Crystal record: Mo4SiGe (Pmc21)

Mo4SiGe was modelled from Ru2Si (Pnma) by making a 1 + 1 superlattice of Si and Ge (010) planes, then replacing Ru by Mo.

How was it computed?
The geometry is from PBEsol (420 eV cutoff) under symmetry constraints. Values from the hybrid HSE06 and the machine-learned potential MACE-MPA-0 follow a separate relaxation.

Computing times, on virtual CPUs of a shared Intel Xeon server
Method | k-points | One run
PBEsol | 7×6×4 | 2 min on 1 CPU
r2SCAN | 7×6×4 | 2 min on 1 CPU
HSE06 | 7×6×4 | 2.4 min on 6 CPUs
HSEsol | 7×6×4 | 3.1 min on 6 CPUs
MACE-MPA-0 | n/a | under 1 s on 1 CPU
PBEsol+DMFT (w2dynamics) | 8×6×4 | not given
One run is the wall time to compute the 12-atom cell from scratch, at fixed geometry with those k-points, plus any analysis of its bands, orbitals and charges, which differs between methods. DMFT's k-points and times are for primitive cells, which can have fewer atoms, and one run covers its bands and all the iterations of its loop.

HSE06 tends to make a metal's bands too wide and its moments too large, so a GGA is often nearer to measurement. The density of states is a broadened average over interpolated bands, and can be 20% or more from the value at the Fermi level itself.

What does the calculation predict?
Formation energy (eV/atom): PBEsol gives −0.078, HSE06 gives −0.007, MACE-MPA-0 gives −0.113
Volume per atom (Å³): PBEsol gives 14.68, HSE06 gives 14.79, MACE-MPA-0 gives 14.77
Bulk modulus (GPa): PBEsol gives 228, MACE-MPA-0 gives 238
Density of states within 0.4 eV of E_F (states/eV per atom): PBEsol gives 0.81, HSE06 gives 0.58

It has no band gap in PBEsol, and the states at the Fermi level are mainly Mo d. It has none in HSE06 or HSEsol either. Dynamical mean-field theory (PBEsol+DMFT in w2dynamics; U = 3.2 eV and J = 0.53 eV on Mo d) describes the paramagnet at 600 K. Such results depend on U and J. The paramagnet is a Fermi liquid. It has a mass enhancement of 1.1 and no large unscreened d moment.

What is known of its stability?
At 0 K, PBEsol finds no imaginary vibration at the zone centre.

Where are the atoms?
The crystal is orthorhombic (Pmc21). Its primitive cell in extended XYZ format, in Å:
12
Lattice="0 0 -4.1987 0 -5.2789 0 -7.9477 0 0" pbc="T T T"
Ge -4.86 -1.586 -3.149
Ge -7.062 -4.226 -3.149
Si -3.096 -3.69 -1.05
Si -0.878 -1.05 -1.05
Mo -2.199 -2.23 -3.149
Mo -5.715 -3.063 -1.05
Mo -6.206 -0.423 -1.05
Mo -1.775 -4.869 -3.149
Mo -7.483 -1.601 -3.149
Mo -0.526 -3.667 -1.05
Mo -3.447 -1.028 -1.05
Mo -4.439 -4.24 -3.149